Computed properties of Nb3TiO8 (C222)

The starting structure is that of NbO2 (I4_1/amd), with 1/4 of the Nb replaced by Ti in one ordered arrangement.

How was it computed?
The geometry is from PBEsol (VASP, 520 eV cutoff) under symmetry constraints. Values from the machine-learned potential SevenNet-0 follow a separate relaxation.

Computing times, on virtual CPUs of a shared server
Method | k-points | One run
PBEsol (VASP) | 7×7×6 | 3.9 min on 4 CPUs
r2SCAN (VASP) | 7×7×6 | 3.9 min on 8 CPUs
SevenNet-0 | n/a | under 1 s on 1 CPU
One run is the wall time to compute the 12-atom cell from scratch, at fixed geometry with those k-points, plus any analysis of its bands, orbitals and charges, which differs between methods.

A machine-learned potential finds that this structure, once disturbed, distorts and gains at least 42 meV per atom. The density of states is a broadened average over interpolated bands, and can be 20% or more from the value at the Fermi level itself.

What does the calculation predict?
Method | Formation energy (eV/atom) | Volume per atom (Å³) | Density of states within 0.4 eV of E_F (states/eV per atom)
PBEsol | −2.745 | 11.55 | 0.37
SevenNet-0 | n/a | 12.88 | n/a

It has no band gap in PBEsol, and the states at the Fermi level are mainly Nb d and O p.

What is known of its stability?
At 0 K, SevenNet-0 finds it unstable, with imaginary vibration at the zone centre (down to 106i cm⁻¹).

Where are the atoms?
The crystal is orthorhombic (C222). Its primitive cell in POSCAR format:
Nb3TiO8
1.0
2.8091 -4.3895 0
2.8091 4.3895 0
0 0 5.6206
O Ti Nb
8 1 3
Direct
0.2646 0.7354 0
0.2403 0.2633 0.7537
0.7354 0.2646 0
0.7597 0.7367 0.7537
0.7582 0.2418 0.5
0.7367 0.7597 0.2463
0.2418 0.7582 0.5
0.2633 0.2403 0.2463
0.5 0.5 0
0 0.5 0.7517
0.5 0 0.2483
0 0 0.5